Relaxed structures: ZrNi5

In ZrNi5, every Zr atom was replaced by V, Cr, Hf or Ta. Each began in the structure of ZrNi5, and the atoms and the lattice relaxed within its symmetry.

ZrNi5 (F-43m), spin-polarized, relaxed in r2SCAN (our DFT code):
{"group": "F-43m", "cell": {"a": 6.647}, "sites": [["Ni", "4c", 0.25, 0.25, 0.25], ["Ni", "16e", 0.1235, 0.1235, 0.6235], ["Zr", "4a", 0, 0, 0]]}

ZrNi5 (F-43m), spin-polarized, relaxed in LDA (VASP):
{"group": "F-43m", "cell": {"a": 6.545}, "sites": [["Ni", "4c", 0.25, 0.25, 0.25], ["Ni", "16e", 0.1239, 0.1239, 0.6239], ["Zr", "4a", 0, 0, 0]]}

ZrNi5 (F-43m), spin-polarized, relaxed in rMS-RPBEl (VASP):
{"group": "F-43m", "cell": {"a": 6.657}, "sites": [["Ni", "4c", 0.25, 0.25, 0.25], ["Ni", "16e", 0.1236, 0.1236, 0.6236], ["Zr", "4a", 0, 0, 0]]}

ZrNi5 (F-43m), spin-polarized, relaxed in r2SCAN+rVV10 (our DFT code):
{"group": "F-43m", "cell": {"a": 6.625}, "sites": [["Ni", "4c", 0.25, 0.25, 0.25], ["Ni", "16e", 0.1235, 0.1235, 0.6235], ["Zr", "4a", 0, 0, 0]]}

ZrNi5 (F-43m), spin-polarized, relaxed in HSE06 (our DFT code):
{"group": "F-43m", "cell": {"a": 6.685}, "sites": [["Ni", "4c", 0.25, 0.25, 0.25], ["Ni", "16e", 0.1227, 0.1227, 0.6227], ["Zr", "4a", 0, 0, 0]]}

VNi5 (F-43m), unstable to distortion according to a learned potential, relaxed in LDA (VASP):
{"group": "F-43m", "cell": {"a": 6.348}, "sites": [["Ni", "4c", 0.25, 0.25, 0.25], ["Ni", "16e", 0.1248, 0.1248, 0.6248], ["V", "4a", 0, 0, 0]]}

VNi5 (F-43m), unstable to distortion according to a learned potential, relaxed in rMS-RPBEl (VASP):
{"group": "F-43m", "cell": {"a": 6.438}, "sites": [["Ni", "4c", 0.25, 0.25, 0.25], ["Ni", "16e", 0.1248, 0.1248, 0.6248], ["V", "4a", 0, 0, 0]]}

VNi5 (F-43m), unstable to distortion according to a learned potential, relaxed in r2SCAN+rVV10 (our DFT code):
{"group": "F-43m", "cell": {"a": 6.404}, "sites": [["Ni", "4c", 0.25, 0.25, 0.25], ["Ni", "16e", 0.1248, 0.1248, 0.6248], ["V", "4a", 0, 0, 0]]}

CrNi5 (F-43m), spin-polarized, not the ground state, unstable to distortion according to a learned potential, relaxed in PBEsol (our DFT code):
{"group": "F-43m", "cell": {"a": 6.413}, "sites": [["Cr", "4a", 0, 0, 0], ["Ni", "4c", 0.25, 0.25, 0.25], ["Ni", "16e", 0.1249, 0.1249, 0.6249]]}

CrNi5 (F-43m), spin-polarized, not the ground state, unstable to distortion according to a learned potential, relaxed in rMS-RPBEl (VASP):
{"group": "F-43m", "cell": {"a": 6.536}, "sites": [["Cr", "4a", 0, 0, 0], ["Ni", "4c", 0.25, 0.25, 0.25], ["Ni", "16e", 0.1244, 0.1244, 0.6244]]}

CrNi5 (F-43m), spin-polarized, not the ground state, unstable to distortion according to a learned potential, relaxed in r2SCAN+rVV10 (our DFT code):
{"group": "F-43m", "cell": {"a": 6.502}, "sites": [["Cr", "4a", 0, 0, 0], ["Ni", "4c", 0.25, 0.25, 0.25], ["Ni", "16e", 0.1244, 0.1244, 0.6244]]}

CrNi5 (F-43m), spin-polarized, not the ground state, unstable to distortion according to a learned potential, relaxed in HSE06 (our DFT code):
{"group": "F-43m", "cell": {"a": 6.616}, "sites": [["Cr", "4a", 0, 0, 0], ["Ni", "4c", 0.25, 0.25, 0.25], ["Ni", "16e", 0.1241, 0.1241, 0.6241]]}

HfNi5 (F-43m), spin-polarized, relaxed in LDA (VASP):
{"group": "F-43m", "cell": {"a": 6.517}, "sites": [["Hf", "4a", 0, 0, 0], ["Ni", "4c", 0.25, 0.25, 0.25], ["Ni", "16e", 0.1241, 0.1241, 0.6241]]}

HfNi5 (F-43m), spin-polarized, relaxed in rMS-RPBEl (VASP):
{"group": "F-43m", "cell": {"a": 6.621}, "sites": [["Hf", "4a", 0, 0, 0], ["Ni", "4c", 0.25, 0.25, 0.25], ["Ni", "16e", 0.1238, 0.1238, 0.6238]]}

HfNi5 (F-43m), spin-polarized, relaxed in r2SCAN+rVV10 (our DFT code):
{"group": "F-43m", "cell": {"a": 6.596}, "sites": [["Hf", "4a", 0, 0, 0], ["Ni", "4c", 0.25, 0.25, 0.25], ["Ni", "16e", 0.1237, 0.1237, 0.6237]]}

TaNi5 (F-43m), relaxed in LDA (VASP):
{"group": "F-43m", "cell": {"a": 6.444}, "sites": [["Ni", "4c", 0.25, 0.25, 0.25], ["Ni", "16e", 0.1244, 0.1244, 0.6244], ["Ta", "4a", 0, 0, 0]]}

TaNi5 (F-43m), relaxed in rMS-RPBEl (VASP):
{"group": "F-43m", "cell": {"a": 6.525}, "sites": [["Ni", "4c", 0.25, 0.25, 0.25], ["Ni", "16e", 0.1244, 0.1244, 0.6244], ["Ta", "4a", 0, 0, 0]]}

TaNi5 (F-43m), relaxed in r2SCAN+rVV10 (our DFT code):
{"group": "F-43m", "cell": {"a": 6.497}, "sites": [["Ni", "4c", 0.25, 0.25, 0.25], ["Ni", "16e", 0.1244, 0.1244, 0.6244], ["Ta", "4a", 0, 0, 0]]}

VNi5 (F-43m), held on the lattice of ZrNi5, relaxed in r2SCAN (our DFT code):
{"group": "F-43m", "cell": {"a": 6.647}, "sites": [["Ni", "4c", 0.25, 0.25, 0.25], ["Ni", "16e", 0.1248, 0.1248, 0.6248], ["V", "4a", 0, 0, 0]]}

VNi5 (F-43m), held on the lattice of ZrNi5, relaxed in PBEsol (our DFT code):
{"group": "F-43m", "cell": {"a": 6.609}, "sites": [["Ni", "4c", 0.25, 0.25, 0.25], ["Ni", "16e", 0.1248, 0.1248, 0.6248], ["V", "4a", 0, 0, 0]]}

VNi5 (F-43m), held on the lattice of ZrNi5, relaxed in LDA (VASP):
{"group": "F-43m", "cell": {"a": 6.546}, "sites": [["Ni", "4c", 0.25, 0.25, 0.25], ["Ni", "16e", 0.1248, 0.1248, 0.6248], ["V", "4a", 0, 0, 0]]}

VNi5 (F-43m), held on the lattice of ZrNi5, relaxed in rMS-RPBEl (VASP):
{"group": "F-43m", "cell": {"a": 6.656}, "sites": [["Ni", "4c", 0.25, 0.25, 0.25], ["Ni", "16e", 0.1248, 0.1248, 0.6248], ["V", "4a", 0, 0, 0]]}

VNi5 (F-43m), held on the lattice of ZrNi5, relaxed in r2SCAN+rVV10 (our DFT code):
{"group": "F-43m", "cell": {"a": 6.625}, "sites": [["Ni", "4c", 0.25, 0.25, 0.25], ["Ni", "16e", 0.1248, 0.1248, 0.6248], ["V", "4a", 0, 0, 0]]}

VNi5 (F-43m), held on the lattice of ZrNi5, relaxed in HSE06 (our DFT code):
{"group": "F-43m", "cell": {"a": 6.685}, "sites": [["Ni", "4c", 0.25, 0.25, 0.25], ["Ni", "16e", 0.125, 0.125, 0.625], ["V", "4a", 0, 0, 0]]}
